Relaxed structures: La4YGa5

Films of La4YGa5 were cut with (110) or (101) faces. Each has the bulk's composition, and bare surfaces. Indices refer to the conventional cell of the ordered crystal (P4/mmm). The in-plane lattice was held at the bulk's, and all atoms relaxed.

La4YGa5 (P4/mmm), relaxed in PBEsol:
{"group": "P4/mmm", "cell": {"a": 3.657, "c": 18.545}, "sites": [["Ga", "1d", 0.5, 0.5, 0.5], ["Ga", "2h", 0.5, 0.5, 0.0875], ["Ga", "2h", 0.5, 0.5, 0.296], ["La", "2g", 0, 0, 0.1937], ["La", "2g", 0, 0, 0.3981], ["Y", "1a", 0, 0, 0]]}

The (110) surface of La4YGa5 (P4/mmm), 10.3 Å film, relaxed in r2SCAN:
40
Lattice="18.8462 0 0 0 5.2472 0 0 0 20.7574" pbc="T T F"
La 7.523 2.624 6.221
La 11.323 2.624 6.221
Y 0 2.624 6.315
La 3.613 2.624 6.354
La 15.233 2.624 6.354
Ga 1.571 0 6.601
Ga 9.423 0 6.629
Ga 17.275 0 6.601
Ga 5.649 0 6.699
Ga 13.198 0 6.699
Ga 9.423 2.624 8.737
Ga 5.602 2.624 8.759
Ga 13.244 2.624 8.759
Ga 1.623 2.624 8.874
Ga 17.223 2.624 8.874
Y 0 0 9.24
La 3.673 0 9.285
La 7.532 0 9.328
La 11.314 0 9.328
La 15.174 0 9.285
La 7.532 2.624 11.429
La 11.314 2.624 11.429
Y 0 2.624 11.517
La 3.673 2.624 11.473
La 15.174 2.624 11.473
Ga 1.623 0 11.884
Ga 17.223 0 11.884
Ga 5.602 0 11.998
Ga 9.423 0 12.021
Ga 13.244 0 11.998
Ga 5.649 2.624 14.058
Ga 9.423 2.624 14.129
Ga 13.198 2.624 14.058
Ga 1.571 2.624 14.157
Ga 17.275 2.624 14.157
Y 0 0 14.443
La 3.613 0 14.404
La 15.233 0 14.404
La 7.523 0 14.537
La 11.323 0 14.537

The (110) surface of La4YGa5 (P4/mmm), 10.3 Å film, relaxed in PBEsol:
40
Lattice="18.5456 0 0 0 5.1718 0 0 0 20.7574" pbc="T T F"
La 7.411 2.586 6.248
La 11.134 2.586 6.248
Y 0 2.586 6.356
La 3.575 2.586 6.402
La 14.971 2.586 6.402
Ga 1.579 0 6.699
Ga 9.273 0 6.699
Ga 16.967 0 6.699
Ga 5.586 0 6.766
Ga 12.959 0 6.766
Ga 9.273 2.586 8.727
Ga 5.549 2.586 8.762
Ga 12.997 2.586 8.762
Ga 1.63 2.586 8.871
Ga 16.916 2.586 8.871
Y 0 0 9.285
La 3.639 0 9.32
La 14.907 0 9.32
La 7.428 0 9.362
La 11.117 0 9.362
La 3.639 2.586 11.437
La 7.428 2.586 11.395
La 11.117 2.586 11.395
La 14.907 2.586 11.437
Y 0 2.586 11.473
Ga 1.63 0 11.886
Ga 16.916 0 11.886
Ga 5.549 0 11.995
Ga 9.273 0 12.03
Ga 12.997 0 11.995
Ga 5.586 2.586 13.992
Ga 12.959 2.586 13.992
Ga 1.579 2.586 14.058
Ga 9.273 2.586 14.059
Ga 16.967 2.586 14.058
Y 0 0 14.401
La 3.575 0 14.356
La 14.971 0 14.356
La 7.411 0 14.509
La 11.134 0 14.509

The (101) surface of La4YGa5 (P4/mmm), 14.4 Å film, relaxed in r2SCAN:
40
Lattice="19.2079 0 0 0 3.7103 0 0 0 26.7232" pbc="T T F"
La 11.545 0 6.291
Ga 1.81 1.855 7.037
La 14.914 0 7.418
Ga 4.676 1.855 7.386
Ga 9.653 1.855 7.664
Y 18.812 0 8.077
La 7.041 0 8.623
Ga 12.502 1.855 8.578
La 3.031 0 9.191
Ga 16.674 1.855 9.234
La 10.245 0 10.226
Ga 0.613 1.855 10.323
Ga 5.109 1.855 10.734
La 14.228 0 10.756
Ga 7.739 1.855 11.267
Y 17.697 0 11.593
Ga 11.99 1.855 12.118
La 2.363 0 12.307
Ga 15.678 1.855 13.082
La 6.001 0 13.197
La 9.613 0 13.526
Ga 19.145 1.855 13.641
La 13.252 0 14.416
Ga 3.625 1.855 14.605
Y 17.126 0 15.13
Ga 7.876 1.855 15.457
La 1.387 0 15.968
Ga 10.506 1.855 15.989
Ga 15.002 1.855 16.4
La 5.37 0 16.497
La 12.584 0 17.532
Ga 18.149 1.855 17.489
La 8.574 0 18.1
Ga 3.113 1.855 18.146
Y 16.01 0 18.647
Ga 5.962 1.855 19.059
La 0.701 0 19.305
Ga 10.939 1.855 19.337
Ga 13.805 1.855 19.686
La 4.069 0 20.432

The (101) surface of La4YGa5 (P4/mmm), 14.4 Å film, relaxed in PBEsol:
40
Lattice="18.9027 0 0 0 3.657 0 0 0 26.7232" pbc="T T F"
La 11.392 0 6.446
Ga 1.77 1.829 7.088
La 14.658 0 7.522
Ga 4.607 1.829 7.472
Ga 9.472 1.829 7.795
Y 18.479 0 8.146
La 6.913 0 8.732
Ga 12.298 1.829 8.718
La 2.94 0 9.235
Ga 16.393 1.829 9.335
La 10.081 0 10.308
Ga 0.565 1.829 10.385
La 14.011 0 10.801
Ga 4.988 1.829 10.763
Ga 7.632 1.829 11.324
Y 17.392 0 11.651
Ga 11.828 1.829 12.152
La 2.365 0 12.279
Ga 15.359 1.829 13.126
La 5.895 0 13.213
La 9.472 0 13.51
Ga 0.008 1.829 13.597
La 13.002 0 14.444
Ga 3.539 1.829 14.571
Y 16.878 0 15.072
Ga 7.735 1.829 15.399
La 1.356 0 15.922
Ga 10.379 1.829 15.96
Ga 14.802 1.829 16.338
La 5.286 0 16.415
Ga 17.877 1.829 17.388
La 12.427 0 17.488
La 8.454 0 17.991
Ga 3.069 1.829 18.005
Y 15.791 0 18.577
Ga 5.895 1.829 18.928
La 0.709 0 19.202
Ga 10.76 1.829 19.251
Ga 13.596 1.829 19.635
La 3.974 0 20.277
